Relaxed structures: Mg2BiAsO6

The amount of P in Mg2BiAsO6 was varied, by putting it in place of one O atom (3-fold site) in cells of 40 and 20 atoms. In each cell the atoms and the lattice relaxed.

Mg2BiAsO6 (Cmcm), relaxed in r2SCAN:
{"group": "Cmcm", "cell": {"a": 7.894, "b": 12.275, "c": 5.399}, "sites": [["As", "4c", 0, 0.3018, 0.25], ["Bi", "4c", 0, 0.0931, 0.75], ["Mg", "8g", 0.1952, 0.4081, 0.75], ["O", "8e", 0.1695, 0, 0], ["O", "8f", 0, 0.3825, 0.5052], ["O", "8g", 0.176, 0.2271, 0.25]]}

Mg2BiAsO6 (Cmcm), relaxed in PBEsol:
{"group": "Cmcm", "cell": {"a": 7.916, "b": 12.273, "c": 5.403}, "sites": [["As", "4c", 0, 0.3024, 0.25], ["Bi", "4c", 0, 0.0934, 0.75], ["Mg", "8g", 0.1956, 0.4082, 0.75], ["O", "8e", 0.1694, 0, 0], ["O", "8f", 0, 0.3836, 0.5063], ["O", "8g", 0.1775, 0.2283, 0.25]]}

P substituting for O (3-fold site) in Mg2BiAsO6 (Cmcm), 4.17% P, spin-polarized, relaxed in r2SCAN:
40
Lattice="-7.9146 0.0723 0.0756 3.962 -6.157 5.3693 3.8484 6.2466 5.5548" pbc="T T T"
O -1.394 0.028 0.06
Bi -0.077 -1.077 1.394
Mg -2.482 1.144 1.419
Mg -5.568 1.334 1.48
P -4.207 -0.858 2.322
O -1.548 -0.127 2.837
O 1.153 0.237 2.796
O -3.972 1.829 2.756
As -0.194 -3.678 4.058
O -1.793 -3.15 4.078
O 0.834 -2.368 4.122
Bi -0.311 1.193 4.181
Mg -2.479 -1.305 4.282
Mg 2.133 -0.943 4.29
As -3.872 2.607 4.256
O 2.891 3.721 4.252
O -2.365 3.318 4.377
O 0.023 4.3 5.05
O 3.732 -1.725 5.277
O -2.595 -6.064 5.448
O -0.009 -4.645 5.433
O -4.01 1.488 5.545
O -1.525 -0.133 5.568
O 1.182 0.187 5.607
As 0.142 3.658 6.635
As 3.959 -2.394 6.831
O -0.909 2.35 6.78
O 1.717 3.098 6.792
Mg -2.483 1.154 6.922
Mg 2.371 1.245 6.891
O -2.409 -2.977 6.967
Bi -0.088 -1.037 6.964
O 2.803 -3.573 7.089
O 3.852 -1.117 7.947
O 3.952 1.687 8.194
O -1.395 0.107 8.277
O 1.297 0.177 8.311
Mg 5.505 -1.064 9.486
Mg 2.361 -1.023 9.569
Bi -0.042 1.295 9.628

P substituting for O (3-fold site) in Mg2BiAsO6 (Cmcm), 4.17% P, spin-polarized, relaxed in PBEsol:
40
Lattice="-7.9407 0.078 0.0889 3.9708 -6.1538 5.3858 3.8461 6.1745 5.5008" pbc="T T T"
O -1.428 0.044 0.042
Bi -0.138 -1.117 1.341
Mg -2.513 1.137 1.391
Mg -5.641 1.309 1.466
P -4.227 -0.808 2.329
O -4.024 1.855 2.712
O -1.613 -0.147 2.808
O 1.135 0.199 2.777
As -0.236 -3.684 4.091
O -1.867 -3.21 4.106
Bi -0.345 1.179 4.15
O 0.726 -2.325 4.3
Mg -2.513 -1.332 4.265
Mg 2.112 -0.951 4.267
As -3.854 2.564 4.252
O -2.285 3.161 4.397
O -4.879 3.876 4.405
O 0.042 4.188 4.983
O 3.719 -1.789 5.241
O -0.059 -4.737 5.416
O -1.551 -0.155 5.536
O -4.048 1.409 5.513
O 1.173 0.185 5.592
O -2.754 6.231 5.58
As 0.169 3.619 6.612
As 3.956 -2.409 6.827
O -0.831 2.262 6.81
O 1.779 3.105 6.766
Bi -0.09 -1.075 6.905
Mg -2.483 1.127 6.889
Mg 2.368 1.208 6.873
O -2.417 -2.963 7.028
O 2.81 -3.601 7.133
O 3.842 -1.106 7.93
O 3.978 1.718 8.116
O -1.418 0.052 8.236
O 1.309 0.109 8.285
Mg 5.522 -1.136 9.43
Mg 2.351 -1.099 9.569
Bi -0.054 1.224 9.579

P substituting for O (3-fold site) in Mg2BiAsO6 (Cmcm), 8.33% P, spin-polarized, relaxed in r2SCAN:
20
Lattice="0 0.3039 5.4746 4.0929 -6.3712 -0.3428 4.0929 6.3712 0.3428" pbc="T T T"
O 1.371 -0.054 0.203
O 6.815 -0.054 0.203
O 4.093 1.538 0.169
O 2.72 -3.653 0.773
O 5.466 -3.653 0.773
As 4.093 -2.713 0.923
Mg 2.522 1.191 1.525
Mg 5.664 1.191 1.525
Bi 4.093 5.404 2.058
P 4.093 -1.053 2.315
O 4.093 1.787 2.849
O 1.316 0.317 2.972
O 6.869 0.317 2.972
Bi 4.093 -4.93 4.014
O 2.738 3.771 4.133
O 5.448 3.771 4.133
As 4.093 2.784 4.228
Mg 2.243 -0.925 4.278
Mg 5.942 -0.925 4.278
O 4.093 -1.376 4.949

P substituting for O (3-fold site) in Mg2BiAsO6 (Cmcm), 8.33% P, spin-polarized, relaxed in PBEsol:
20
Lattice="0 0.324 5.4738 4.1154 -6.3259 -0.3686 4.1154 6.3259 0.3686" pbc="T T T"
O 1.379 -0.063 0.231
O 6.852 -0.063 0.231
O 4.115 1.546 0.203
O 2.73 -3.614 0.673
O 5.501 -3.614 0.673
As 4.115 -2.68 0.904
Mg 2.526 1.183 1.536
Mg 5.705 1.183 1.536
Bi 4.115 5.367 2.137
P 4.115 -1.042 2.345
O 4.115 1.72 2.863
O 1.325 0.346 2.997
O 6.906 0.346 2.997
Bi 4.115 -4.858 4.038
O 2.753 3.754 4.073
O 5.478 3.754 4.073
As 4.115 2.761 4.222
Mg 2.239 -0.91 4.3
Mg 5.991 -0.91 4.3
O 4.115 -1.287 4.933
